Relaxed structures: PbGeBi2

In PbGeBi2, every Ge atom was replaced by Si or Sn. Each began in the structure of PbGeBi2, and the atoms and the lattice relaxed within its symmetry.

PbGeBi2 (R3m), unstable to distortion according to a learned potential, relaxed in LDA (GPAW):
{"group": "R3m", "cell": {"a": 4.082, "c": 23.784}, "sites": [["Bi", "3a", 0, 0, 0.0528], ["Bi", "3a", 0, 0, 0.4797], ["Ge", "3a", 0, 0, 0.3138], ["Pb", "3a", 0, 0, 0.9036]]}

PbSiBi2 (R3m), unstable to distortion according to a learned potential, relaxed in LDA (GPAW):
{"group": "R3m", "cell": {"a": 3.828, "c": 26.196}, "sites": [["Bi", "3a", 0, 0, 0.0452], ["Bi", "3a", 0, 0, 0.4818], ["Pb", "3a", 0, 0, 0.9075], ["Si", "3a", 0, 0, 0.3156]]}

PbSnBi2 (R3m), unstable to distortion according to a learned potential, relaxed in LDA (GPAW):
{"group": "R3m", "cell": {"a": 4.269, "c": 23.581}, "sites": [["Bi", "3a", 0, 0, 0.0593], ["Bi", "3a", 0, 0, 0.4807], ["Pb", "3a", 0, 0, 0.8976], ["Sn", "3a", 0, 0, 0.3124]]}

PbSiBi2 (R3m), held on the lattice of PbGeBi2, relaxed in LDA (GPAW):
{"group": "R3m", "cell": {"a": 4.081, "c": 23.795}, "sites": [["Bi", "3a", 0, 0, 0.5196], ["Bi", "3a", 0, 0, 0.9498], ["Pb", "3a", 0, 0, 0.0952], ["Si", "3a", 0, 0, 0.6855]]}
